Relaxed structures: CsSn2Br5

One point defect at a time was put into CsSn2Br5: Br vacancy (4-fold site); Sn vacancy; Br interstitial. The perfect cell has 32 atoms. Its lattice was held, and the atoms relaxed.

CsSn2Br5 (Fmmm), relaxed in r2SCAN:
{"group": "Fmmm", "cell": {"a": 12.127, "b": 12.127, "c": 15.648}, "sites": [["Br", "8e", 0.25, 0.25, 0], ["Br", "16m", 0, 0.1598, 0.1272], ["Br", "16n", 0.1598, 0, 0.3728], ["Cs", "8f", 0.25, 0.25, 0.25], ["Sn", "8g", 0.1871, 0, 0], ["Sn", "8h", 0, 0.1872, 0.5]]}

CsSn2Br5 (Fmmm), relaxed in PBEsol:
{"group": "Fmmm", "cell": {"a": 11.695, "b": 11.695, "c": 15.505}, "sites": [["Br", "8e", 0.25, 0.25, 0], ["Br", "16m", 0, 0.1567, 0.1255], ["Br", "16n", 0.1568, 0, 0.3745], ["Cs", "8f", 0.25, 0.25, 0.25], ["Sn", "8g", 0.1713, 0, 0], ["Sn", "8h", 0, 0.1714, 0.5]]}

A neutral Br vacancy (4-fold site) in CsSn2Br5 (Fmmm), 32-atom cell, spin-polarized, relaxed in r2SCAN:
{"group": "C2/m", "cell": {"a": 12.127, "b": 15.648, "c": 12.127, "beta": 90.0}, "sites": [["Br", "2b", 0, 0.5, 0], ["Br", "2c", 0, 0, 0.5], ["Br", "2d", 0, 0.5, 0.5], ["Br", "8j", 0.0779, 0.1227, 0.7649], ["Br", "8j", 0.0882, 0.3718, 0.2512], ["Br", "8j", 0.2336, 0.1227, 0.0756], ["Br", "8j", 0.2494, 0.1286, 0.4123], ["Cs", "4g", 0, 0.2591, 0], ["Cs", "4h", 0, 0.2481, 0.5], ["Sn", "4i", 0.0665, 0.5, 0.744], ["Sn", "4i", 0.0789, 0, 0.2656], ["Sn", "4i", 0.2344, 0.5, 0.0801], ["Sn", "4i", 0.245, 0.5, 0.4337]]}

A neutral Br vacancy (4-fold site) in CsSn2Br5 (Fmmm), 32-atom cell, spin-polarized, relaxed in PBEsol:
{"group": "C2/m", "cell": {"a": 11.695, "b": 15.505, "c": 11.695, "beta": 90.0}, "sites": [["Br", "2b", 0, 0.5, 0], ["Br", "2c", 0, 0, 0.5], ["Br", "2d", 0, 0.5, 0.5], ["Br", "8j", 0.0818, 0.1215, 0.7666], ["Br", "8j", 0.0925, 0.3731, 0.2511], ["Br", "8j", 0.2314, 0.1212, 0.0815], ["Br", "8j", 0.2493, 0.1278, 0.4086], ["Cs", "4g", 0, 0.2603, 0], ["Cs", "4h", 0, 0.2475, 0.5], ["Sn", "4i", 0.077, 0.5, 0.7469], ["Sn", "4i", 0.0931, 0, 0.2617], ["Sn", "4i", 0.2397, 0.5, 0.0928], ["Sn", "4i", 0.2478, 0.5, 0.4225]]}

A neutral Sn vacancy in CsSn2Br5 (Fmmm), 32-atom cell, relaxed in r2SCAN:
31
Lattice="-4.2874 4.2874 -7.824 4.2874 -4.2874 -7.824 -8.5748 -8.5748 0" pbc="T T T"
Br -7.259 -5.798 -13.639
Br -1.507 -2.884 -13.608
Cs -4.585 -4.167 -11.773
Cs -8.377 -8.766 -11.698
Br -7.353 -2.638 -9.875
Br -5.643 -7.252 -9.814
Br -9.863 -5.898 -9.81
Br 1.785 -2.95 -9.767
Br -1.397 -5.03 -9.635
Br -2.647 -1.659 -9.635
Sn -5.613 -9.856 -7.813
Br -8.369 -8.705 -7.813
Br -0.184 -8.482 -7.813
Sn -7.202 -6.211 -7.813
Sn 1.809 -5.425 -7.813
Br -4.725 -4.189 -7.812
Sn -2.324 -3.482 -7.813
Sn -9.987 -2.511 -7.813
Sn -6.251 -1.127 -7.813
Sn -2.739 1.547 -7.812
Br -4.094 4.023 -7.813
Br -1.396 -5.028 -5.991
Br -2.647 -1.659 -5.99
Br 1.787 -2.948 -5.857
Br -5.644 -7.251 -5.811
Br -9.863 -5.897 -5.816
Br -7.355 -2.64 -5.752
Cs -8.378 -8.766 -3.927
Cs -4.585 -4.167 -3.853
Br -7.26 -5.797 -1.985
Br -1.508 -2.883 -2.018

A neutral Sn vacancy in CsSn2Br5 (Fmmm), 32-atom cell, relaxed in PBEsol:
31
Lattice="-4.1348 4.1348 -7.7523 4.1348 -4.1348 -7.7523 -8.2696 -8.2696 0" pbc="T T T"
Br -6.996 -5.574 -13.513
Br -1.309 -2.87 -13.512
Cs -4.408 -4.035 -11.678
Cs 0.188 -0.219 -11.583
Br -7.14 -2.599 -9.789
Br -5.449 -7.061 -9.708
Br -9.466 -5.67 -9.725
Br 1.738 -2.892 -9.688
Br -1.31 -4.786 -9.567
Br -2.752 -1.476 -9.584
Sn -5.182 -9.399 -7.741
Br -0.164 -8.121 -7.741
Sn -7.113 -5.968 -7.741
Sn 1.681 -5.07 -7.741
Br -12.167 -4.33 -7.741
Br -4.639 -4.108 -7.742
Sn -2.285 -3.273 -7.742
Sn -9.498 -2.534 -7.741
Sn -5.92 -1.019 -7.741
Br 0.086 -0.214 -7.741
Sn -2.72 1.374 -7.741
Br -1.31 -4.787 -5.917
Br -2.752 -1.477 -5.9
Br -5.449 -7.06 -5.773
Br -9.466 -5.67 -5.757
Br 1.738 -2.893 -5.794
Br -7.139 -2.599 -5.693
Cs 0.188 -0.219 -3.899
Cs -4.408 -4.034 -3.804
Br -6.996 -5.574 -1.968
Br -1.31 -2.87 -1.97

A neutral Br interstitial in CsSn2Br5 (Fmmm), 32-atom cell, relaxed in r2SCAN:
33
Lattice="-4.2874 4.2874 -7.824 4.2874 -4.2874 -7.824 -8.5748 -8.5748 0" pbc="T T T"
Br -1.962 -2.483 -13.935
Br -7.202 -5.611 -13.584
Cs -0.149 0.064 -12.003
Cs -4.287 -4.415 -11.468
Br 1.686 -2.601 -10.242
Br -10.085 -5.797 -9.992
Br -5.715 -7.326 -9.875
Br -2.913 -1.382 -9.949
Br -7.481 -3.193 -9.636
Br -1.214 -5.501 -8.8
Sn -5.484 -9.772 -8.372
Sn 1.786 -5.324 -8.257
Sn -1.036 -2.501 -8.257
Br -8.593 -8.506 -7.979
Sn -2.764 1.524 -8.006
Sn -6.97 -5.542 -7.861
Sn -9.83 -2.682 -7.861
Br -4.522 -4.351 -7.727
Br -8.638 -0.234 -7.727
Sn -2.953 -7.24 -7.061
Sn -5.709 -1.422 -6.968
Br 1.2 -3.087 -6.346
Br -2.483 -1.962 -6.111
Br -10.059 -5.771 -5.969
Br -5.611 -7.202 -5.76
Br -7.506 -3.219 -5.784
Br -1.727 -6.015 -5.125
Br -5.154 -0.866 -4.409
Cs 0.064 -0.149 -4.179
Cs -4.415 -4.287 -3.644
Br -7.326 -5.715 -2.051
Br -1.382 -2.913 -2.125
Br -8.506 -8.593 -0.155

A neutral Br interstitial in CsSn2Br5 (Fmmm), 32-atom cell, relaxed in PBEsol:
33
Lattice="-4.1348 4.1348 -7.7523 4.1348 -4.1348 -7.7523 -8.2696 -8.2696 0" pbc="T T T"
Br -4.162 -4.245 -15.316
Br -1.346 -2.54 -13.764
Br -7.066 -5.481 -13.573
Cs -8.269 -8.216 -11.721
Cs -4.3 -4.159 -11.492
Br 1.368 -2.767 -9.89
Br -2.757 -1.382 -9.856
Br -9.592 -5.457 -9.804
Br -5.368 -7 -9.746
Br -7.055 -2.92 -9.546
Br -1.193 -5.328 -9.107
Br -8.201 -8.236 -7.979
Sn 1.634 -5.241 -7.989
Sn -1.107 -2.5 -7.989
Sn -5.382 -9.517 -7.918
Sn -6.809 -5.441 -7.858
Sn -9.576 -2.674 -7.858
Sn -2.784 1.35 -7.935
Br -4.245 -4.162 -7.564
Sn -2.739 -6.874 -7.303
Sn -5.617 -1.482 -7.079
Br 1.274 -2.861 -6.026
Br -2.54 -1.346 -6.011
Br -9.78 -5.645 -5.891
Br -5.481 -7.066 -5.821
Br -7.387 -3.252 -5.812
Br -1.385 -5.519 -5.432
Br -5.254 -1.119 -4.389
Cs -8.216 -8.269 -3.969
Cs -4.159 -4.3 -3.74
Br -1.382 -2.757 -2.104
Br -7 -5.368 -1.994
Br -8.236 -8.201 -0.226
